Relaxed structures: Pb2SiC

Hydrostatic pressure was applied to Pb2SiC. The atoms and the lattice relaxed at each pressure.

Pb2SiC (R3m), unstable to distortion according to a learned potential, relaxed in r2SCAN:
{"group": "R3m", "cell": {"a": 3.388, "c": 52.593}, "sites": [["C", "3a", 0, 0, 0.2598], ["C", "3a", 0, 0, 0.9946], ["Pb", "3a", 0, 0, 0.3074], ["Pb", "3a", 0, 0, 0.5305], ["Pb", "3a", 0, 0, 0.7389], ["Pb", "3a", 0, 0, 0.8064], ["Si", "3a", 0, 0, 0.0283], ["Si", "3a", 0, 0, 0.5842]]}

Pb2SiC (R3m), unstable to distortion according to a learned potential, relaxed in r2SCAN+rVV10:
{"group": "R3m", "cell": {"a": 3.372, "c": 52.166}, "sites": [["C", "3a", 0, 0, 0.2596], ["C", "3a", 0, 0, 0.9946], ["Pb", "3a", 0, 0, 0.3073], ["Pb", "3a", 0, 0, 0.53], ["Pb", "3a", 0, 0, 0.7397], ["Pb", "3a", 0, 0, 0.8062], ["Si", "3a", 0, 0, 0.0286], ["Si", "3a", 0, 0, 0.5839]]}

Pb2SiC (R3m), unstable to distortion according to a learned potential, relaxed in HSE06:
{"group": "R3m", "cell": {"a": 3.373, "c": 52.606}, "sites": [["C", "3a", 0, 0, 0.0067], ["C", "3a", 0, 0, 0.738], ["Pb", "3a", 0, 0, 0.1951], ["Pb", "3a", 0, 0, 0.2619], ["Pb", "3a", 0, 0, 0.4679], ["Pb", "3a", 0, 0, 0.6929], ["Si", "3a", 0, 0, 0.4147], ["Si", "3a", 0, 0, 0.9727]]}

Pb2SiC (R3m), unstable to distortion according to a learned potential, relaxed in HISS:
{"group": "R3m", "cell": {"a": 3.357, "c": 52.392}, "sites": [["C", "3a", 0, 0, 0.0072], ["C", "3a", 0, 0, 0.7374], ["Pb", "3a", 0, 0, 0.1954], ["Pb", "3a", 0, 0, 0.2621], ["Pb", "3a", 0, 0, 0.4674], ["Pb", "3a", 0, 0, 0.693], ["Si", "3a", 0, 0, 0.4144], ["Si", "3a", 0, 0, 0.9732]]}

Pb2SiC (R3m), at 0.5 GPa, relaxed in r2SCAN:
{"group": "R3m", "cell": {"a": 3.38, "c": 52.363}, "sites": [["C", "3a", 0, 0, 0.2598], ["C", "3a", 0, 0, 0.9946], ["Pb", "3a", 0, 0, 0.3074], ["Pb", "3a", 0, 0, 0.5302], ["Pb", "3a", 0, 0, 0.7391], ["Pb", "3a", 0, 0, 0.8062], ["Si", "3a", 0, 0, 0.0285], ["Si", "3a", 0, 0, 0.5841]]}

Pb2SiC (R3m), at 0.5 GPa, relaxed in PBEsol:
{"group": "R3m", "cell": {"a": 3.354, "c": 51.746}, "sites": [["C", "3a", 0, 0, 0.2595], ["C", "3a", 0, 0, 0.9946], ["Pb", "3a", 0, 0, 0.3071], ["Pb", "3a", 0, 0, 0.5295], ["Pb", "3a", 0, 0, 0.7403], ["Pb", "3a", 0, 0, 0.8061], ["Si", "3a", 0, 0, 0.029], ["Si", "3a", 0, 0, 0.5838]]}

Pb2SiC (R3m), at 0.5 GPa, relaxed in r2SCAN+rVV10:
{"group": "R3m", "cell": {"a": 3.364, "c": 51.965}, "sites": [["C", "3a", 0, 0, 0.2596], ["C", "3a", 0, 0, 0.9947], ["Pb", "3a", 0, 0, 0.3073], ["Pb", "3a", 0, 0, 0.5298], ["Pb", "3a", 0, 0, 0.74], ["Pb", "3a", 0, 0, 0.806], ["Si", "3a", 0, 0, 0.0288], ["Si", "3a", 0, 0, 0.5838]]}

Pb2SiC (R3m), at 0.5 GPa, relaxed in HSE06:
{"group": "R3m", "cell": {"a": 3.364, "c": 52.408}, "sites": [["C", "3a", 0, 0, 0.0066], ["C", "3a", 0, 0, 0.7382], ["Pb", "3a", 0, 0, 0.1952], ["Pb", "3a", 0, 0, 0.2614], ["Pb", "3a", 0, 0, 0.4682], ["Pb", "3a", 0, 0, 0.693], ["Si", "3a", 0, 0, 0.4149], ["Si", "3a", 0, 0, 0.9726]]}

Pb2SiC (R3m), at 0.5 GPa, relaxed in HISS:
{"group": "R3m", "cell": {"a": 3.351, "c": 52.177}, "sites": [["C", "3a", 0, 0, 0.007], ["C", "3a", 0, 0, 0.7376], ["Pb", "3a", 0, 0, 0.1955], ["Pb", "3a", 0, 0, 0.2618], ["Pb", "3a", 0, 0, 0.4677], ["Pb", "3a", 0, 0, 0.6929], ["Si", "3a", 0, 0, 0.4146], ["Si", "3a", 0, 0, 0.9729]]}

Pb2SiC (R3m), at 1 GPa, relaxed in r2SCAN:
{"group": "R3m", "cell": {"a": 3.373, "c": 52.152}, "sites": [["C", "3a", 0, 0, 0.2597], ["C", "3a", 0, 0, 0.9947], ["Pb", "3a", 0, 0, 0.3074], ["Pb", "3a", 0, 0, 0.5301], ["Pb", "3a", 0, 0, 0.7394], ["Pb", "3a", 0, 0, 0.8061], ["Si", "3a", 0, 0, 0.0287], ["Si", "3a", 0, 0, 0.584]]}

Pb2SiC (R3m), at 1 GPa, relaxed in PBEsol:
{"group": "R3m", "cell": {"a": 3.348, "c": 51.532}, "sites": [["C", "3a", 0, 0, 0.2594], ["C", "3a", 0, 0, 0.9947], ["Pb", "3a", 0, 0, 0.3071], ["Pb", "3a", 0, 0, 0.5294], ["Pb", "3a", 0, 0, 0.7405], ["Pb", "3a", 0, 0, 0.8061], ["Si", "3a", 0, 0, 0.0292], ["Si", "3a", 0, 0, 0.5837]]}

Pb2SiC (R3m), at 1 GPa, relaxed in r2SCAN+rVV10:
{"group": "R3m", "cell": {"a": 3.357, "c": 51.795}, "sites": [["C", "3a", 0, 0, 0.2595], ["C", "3a", 0, 0, 0.9948], ["Pb", "3a", 0, 0, 0.3072], ["Pb", "3a", 0, 0, 0.5297], ["Pb", "3a", 0, 0, 0.7401], ["Pb", "3a", 0, 0, 0.8059], ["Si", "3a", 0, 0, 0.029], ["Si", "3a", 0, 0, 0.5837]]}

Pb2SiC (R3m), at 1 GPa, relaxed in HSE06:
{"group": "R3m", "cell": {"a": 3.357, "c": 52.23}, "sites": [["C", "3a", 0, 0, 0.2617], ["C", "3a", 0, 0, 0.9935], ["Pb", "3a", 0, 0, 0.307], ["Pb", "3a", 0, 0, 0.5316], ["Pb", "3a", 0, 0, 0.7388], ["Pb", "3a", 0, 0, 0.8048], ["Si", "3a", 0, 0, 0.0276], ["Si", "3a", 0, 0, 0.585]]}

Pb2SiC (R3m), at 1 GPa, relaxed in HISS:
{"group": "R3m", "cell": {"a": 3.344, "c": 51.978}, "sites": [["C", "3a", 0, 0, 0.007], ["C", "3a", 0, 0, 0.7377], ["Pb", "3a", 0, 0, 0.1956], ["Pb", "3a", 0, 0, 0.2615], ["Pb", "3a", 0, 0, 0.4679], ["Pb", "3a", 0, 0, 0.6929], ["Si", "3a", 0, 0, 0.4147], ["Si", "3a", 0, 0, 0.9727]]}

Pb2SiC (R3m), at 1.5 GPa, relaxed in r2SCAN:
{"group": "R3m", "cell": {"a": 3.366, "c": 51.96}, "sites": [["C", "3a", 0, 0, 0.2596], ["C", "3a", 0, 0, 0.9948], ["Pb", "3a", 0, 0, 0.3073], ["Pb", "3a", 0, 0, 0.5299], ["Pb", "3a", 0, 0, 0.7397], ["Pb", "3a", 0, 0, 0.806], ["Si", "3a", 0, 0, 0.0288], ["Si", "3a", 0, 0, 0.5839]]}

Pb2SiC (R3m), at 1.5 GPa, relaxed in PBEsol:
{"group": "R3m", "cell": {"a": 3.341, "c": 51.362}, "sites": [["C", "3a", 0, 0, 0.2593], ["C", "3a", 0, 0, 0.9947], ["Pb", "3a", 0, 0, 0.3071], ["Pb", "3a", 0, 0, 0.5292], ["Pb", "3a", 0, 0, 0.7407], ["Pb", "3a", 0, 0, 0.806], ["Si", "3a", 0, 0, 0.0293], ["Si", "3a", 0, 0, 0.5836]]}

Pb2SiC (R3m), at 1.5 GPa, relaxed in r2SCAN+rVV10:
{"group": "R3m", "cell": {"a": 3.351, "c": 51.62}, "sites": [["C", "3a", 0, 0, 0.2594], ["C", "3a", 0, 0, 0.9948], ["Pb", "3a", 0, 0, 0.3072], ["Pb", "3a", 0, 0, 0.5296], ["Pb", "3a", 0, 0, 0.7403], ["Pb", "3a", 0, 0, 0.8058], ["Si", "3a", 0, 0, 0.0291], ["Si", "3a", 0, 0, 0.5837]]}

Pb2SiC (R3m), at 1.5 GPa, relaxed in HSE06:
{"group": "R3m", "cell": {"a": 3.35, "c": 52.053}, "sites": [["C", "3a", 0, 0, 0.2616], ["C", "3a", 0, 0, 0.9936], ["Pb", "3a", 0, 0, 0.307], ["Pb", "3a", 0, 0, 0.5314], ["Pb", "3a", 0, 0, 0.7391], ["Pb", "3a", 0, 0, 0.8047], ["Si", "3a", 0, 0, 0.0278], ["Si", "3a", 0, 0, 0.5849]]}

Pb2SiC (R3m), at 1.5 GPa, relaxed in HISS:
{"group": "R3m", "cell": {"a": 3.337, "c": 51.809}, "sites": [["C", "3a", 0, 0, 0.0069], ["C", "3a", 0, 0, 0.7378], ["Pb", "3a", 0, 0, 0.1956], ["Pb", "3a", 0, 0, 0.2613], ["Pb", "3a", 0, 0, 0.4681], ["Pb", "3a", 0, 0, 0.693], ["Si", "3a", 0, 0, 0.4148], ["Si", "3a", 0, 0, 0.9725]]}
